Relaxed structures: FeCoNi

The amount of Zn in FeCoNi was varied, by putting it in place of one Ni atom in cells of 27 and 15 atoms. In each cell the atoms and the lattice relaxed.

Zn substituting for Ni in FeCoNi (I4mm), 11.1% Zn, spin-polarized, relaxed in PBEsol (VASP):
{"group": "I4mm", "cell": {"a": 7.378, "c": 10.629}, "sites": [["Co", "2a", 0, 0, 0.6696], ["Co", "8c", 0.1707, 0.1707, 0.1647], ["Co", "8d", 0, 0.3345, 0.67], ["Fe", "2a", 0, 0, 0.0003], ["Fe", "8c", 0.1688, 0.1688, 0.5027], ["Fe", "8d", 0, 0.3338, 0.9993], ["Ni", "8c", 0.1671, 0.1671, 0.8316], ["Ni", "8d", 0, 0.3348, 0.3318], ["Zn", "2a", 0, 0, 0.3294]]}

Zn substituting for Ni in FeCoNi (I4mm), 20% Zn, spin-polarized, relaxed in PBEsol (VASP):
{"group": "I4", "cell": {"a": 5.506, "c": 10.669}, "sites": [["Co", "2a", 0, 0, 0.4029], ["Co", "8c", 0.1041, 0.6941, 0.8994], ["Fe", "2a", 0, 0, 0.7345], ["Fe", "8c", 0.1018, 0.6981, 0.2352], ["Ni", "8c", 0.0953, 0.7008, 0.5654], ["Zn", "2a", 0, 0, 0.0629]]}
